Relaxed structures: BaSn2O3

In BaSn2O3, one O atom in 18 (site 2 of 2) was replaced by H, S or As. All runs used one cell of 36 atoms, in which the atoms and the lattice relaxed.

S substituting for O (site 2 of 2) in BaSn2O3 (C2/c), 1 in 18, relaxed in r2SCAN:
36
Lattice="5.9173 0.0249 -8.1697 -8.9029 -5.5278 -0.2548 -8.7614 5.3082 -0.1855" pbc="T T T"
Sn -8.7 1.648 -8.51
O -5.121 -1.649 -8.4
O -6.632 1.313 -8.38
Sn -2.813 1.853 -8.373
Sn -5.959 3.313 -8.32
Sn 0.019 3.365 -8.288
O -2.053 3.797 -8.193
Sn -5.766 -3.616 -8.059
Ba -0.63 -0.476 -6.456
Ba -11.633 0.13 -6.522
O -9.304 1.785 -6.542
O -2.978 1.203 -6.421
Ba -5.546 -0.103 -6.337
O -5.078 -3.511 -6.137
Sn -8.703 -1.651 -4.515
S 0.77 1.4 -4.456
Sn -8.916 1.694 -4.515
O -3.67 3.845 -4.528
Sn -2.948 1.878 -4.447
O -4.989 1.474 -4.251
Sn -5.783 -3.419 -4.222
O -6.619 -1.476 -4.224
Sn -5.719 3.441 -4.168
O -0.84 -1.652 -4.109
O -10.955 1.332 -4.119
Sn -2.879 -2.008 -3.898
O -9.422 -1.613 -2.616
Ba -11.935 -0.405 -2.372
Ba -5.566 -0.034 -2.197
O -5.506 3.634 -2.121
Ba -0.181 -0.286 -1.988
O -2.824 -1.463 -1.925
Sn -9.033 -2.04 -0.678
O -9.7 -4.015 -0.509
O -6.681 1.388 -0.296
O -5.178 -1.697 -0.154

S substituting for O (site 2 of 2) in BaSn2O3 (C2/c), 1 in 18, relaxed in PBEsol:
36
Lattice="5.8928 0.0396 -8.1274 -8.7726 -5.4943 -0.1757 -8.6236 5.2603 -0.1207" pbc="T T T"
O -4.992 -1.628 -8.288
O 0.795 -1.64 -8.214
O -6.434 1.29 -8.216
Sn 0.1 3.355 -8.201
Sn -5.756 3.303 -8.137
Sn -5.633 -3.604 -7.95
O -1.968 3.774 -8.014
Ba -0.593 -0.504 -6.381
O -9.159 1.765 -6.405
Ba -11.415 0.131 -6.348
O -2.901 1.114 -6.335
Ba -5.382 -0.137 -6.212
O -4.923 -3.475 -6.027
Sn -8.568 -1.641 -4.456
S 0.789 1.378 -4.451
Sn -8.717 1.66 -4.378
Sn -2.823 1.866 -4.365
O -3.581 3.835 -4.446
Sn -5.651 -3.401 -4.109
O -6.486 -1.452 -4.126
O -4.865 1.442 -4.12
Sn -5.641 3.402 -4.148
O -0.752 -1.623 -4.033
O -10.762 1.316 -3.956
Sn -2.801 -1.959 -3.808
O -9.328 -1.585 -2.566
Ba -11.774 -0.387 -2.257
Ba -5.449 -0.069 -2.117
O -5.586 3.765 -2.097
Ba -0.026 -0.29 -1.96
O -2.738 -1.375 -1.841
Sn -8.88 -2.036 -0.637
O -9.537 -4.02 -0.453
O -6.562 1.351 -0.259
Sn -14.4 1.587 -0.24
Sn -8.621 1.789 -0.148

As substituting for O (site 2 of 2) in BaSn2O3 (C2/c), 1 in 18, spin-polarized, relaxed in r2SCAN:
36
Lattice="5.9257 0.0491 -8.16 -9.0868 -5.5742 -0.3635 -8.8553 5.2171 -0.2601" pbc="T T T"
O -5.321 -1.662 -8.523
O -6.816 1.212 -8.473
Sn -6.161 3.208 -8.41
Sn -0.068 3.329 -8.32
O -2.153 3.762 -8.308
Sn -5.953 -3.609 -8.07
Ba -11.876 0.05 -6.719
O -9.559 1.666 -6.715
Ba -0.845 -0.579 -6.538
O -3.122 1.165 -6.537
Ba -5.67 -0.161 -6.411
O -5.091 -3.343 -6.221
Sn -9.142 1.524 -4.694
As 0.851 1.305 -4.591
Sn -3.057 1.839 -4.568
O -3.773 3.811 -4.626
Sn -8.739 -1.75 -4.512
O -5.094 1.434 -4.374
Sn -5.874 -3.409 -4.311
O -11.168 1.177 -4.275
O -6.694 -1.452 -4.172
Sn -5.81 3.39 -4.183
O -0.937 -1.737 -4.148
Sn -2.994 -2.068 -3.938
O -9.653 -1.591 -2.721
Ba -12.177 -0.529 -2.513
Ba -5.546 -0.003 -2.221
O -5.454 3.425 -2.149
O -2.933 -1.503 -1.959
Ba -0.371 -0.326 -2.005
Sn -9.245 -2.093 -0.796
O -9.919 -4.064 -0.63
Sn -14.809 1.482 -0.509
O -6.776 1.325 -0.331
Sn -8.824 1.763 -0.324
O -5.292 -1.74 -0.206

As substituting for O (site 2 of 2) in BaSn2O3 (C2/c), 1 in 18, spin-polarized, relaxed in PBEsol:
36
Lattice="5.8929 0.0768 -8.1355 -8.9839 -5.5244 -0.3049 -8.708 5.0931 -0.2063" pbc="T T T"
O -5.233 -1.639 -8.456
O -6.637 1.146 -8.376
Sn -5.983 3.153 -8.27
Sn 0.001 3.294 -8.242
O -2.083 3.714 -8.179
Sn -5.867 -3.579 -7.927
Ba -11.656 0.028 -6.58
O -9.399 1.603 -6.62
Ba -0.825 -0.598 -6.487
O -3.09 1.066 -6.51
Ba -5.549 -0.231 -6.315
O -4.934 -3.186 -6.112
As 1.056 1.092 -4.605
Sn -8.933 1.434 -4.596
Sn -2.974 1.831 -4.56
O -3.752 3.799 -4.6
Sn -8.624 -1.888 -4.496
O -4.995 1.391 -4.295
Sn -5.688 -3.365 -4.181
Sn -5.778 3.341 -4.159
O -0.858 -1.694 -4.089
O -6.608 -1.463 -4.066
O -10.965 1.107 -4.148
Sn -2.92 -1.996 -3.861
O -9.586 -1.739 -2.715
Ba -12.022 -0.569 -2.442
Ba -5.461 -0.038 -2.173
O -5.451 3.474 -2.121
Ba -0.293 -0.3 -1.977
O -2.849 -1.378 -1.884
Sn -9.124 -2.111 -0.766
O -9.797 -4.08 -0.526
Sn -14.6 1.384 -0.444
O -6.665 1.254 -0.291
Sn -8.724 1.686 -0.304
O -5.237 -1.708 -0.17
